Pb5Ge11 (P3m1)

This crystal was built from Sn5Ge11 (P3m1; itself made from Ge by substitution) by replacing Sn by Pb.

The geometry is from r2SCAN (VASP, 500 eV cutoff) under symmetry constraints. Values from PBEsol (Quantum ESPRESSO) and the machine-learned potential PET-OMat-S follow a separate relaxation.

Computing times, on virtual CPUs of a shared Intel Xeon server
Method | k-points | One run
r2SCAN (VASP) | 9×9×1 | not given
r2SCAN (GPAW) | 9×9×1 | 12 min on 8 CPUs
PBEsol (Quantum ESPRESSO) | 9×9×1 | not given
r2SCAN (GPAW, second run) | 9×9×1 | 12 min on 8 CPUs
PET-OMat-S | n/a | under 1 s on 1 CPU
One run is the wall time to compute the 16-atom cell from scratch, at fixed geometry with those k-points, plus any analysis of its bands, orbitals and charges, which differs between methods.

The density of states is a broadened average over interpolated bands, and can be 20% or more from the value at the Fermi level itself.

Trigonal, P3m1 (No. 156), with a = 4.283 Å, c = 28.471 Å
Ge 1b (1/3, 2/3, 0.0101), 1a (0, 0, 0.1424), 1a (0, 0, 0.2294), 1b (1/3, 2/3, 0.2554), 1a (0, 0, 0.3879), 1b (1/3, 2/3, 0.5200), 1a (0, 0, 0.6517), 1a (0, 0, 0.7387), 1b (1/3, 2/3, 0.7646), 1a (0, 0, 0.8969), 1a (0, 0, 0.9840)
Pb 1b (1/3, 2/3, 0.1064), 1b (1/3, 2/3, 0.3520), 1a (0, 0, 0.4838), 1b (1/3, 2/3, 0.6156), 1b (1/3, 2/3, 0.8610)

Formation energy (eV/atom): r2SCAN gives 0.229, PBEsol gives 0.257, PET-OMat-S gives 0.216
Volume per atom (Å³): r2SCAN gives 28.27, PBEsol gives 28.01, PET-OMat-S gives 29.85
Bulk modulus (GPa): PET-OMat-S gives 42
Density of states within 0.4 eV of E_F (states/eV per atom): r2SCAN gives 0.18, PBEsol gives 0.24

It has no band gap in r2SCAN, and the states at the Fermi level are mainly Ge p and Ge s.

At 0 K, local-orbital LDA in the program CP2K finds no imaginary vibration at the zone centre. In r2SCAN it is unstable against its elements.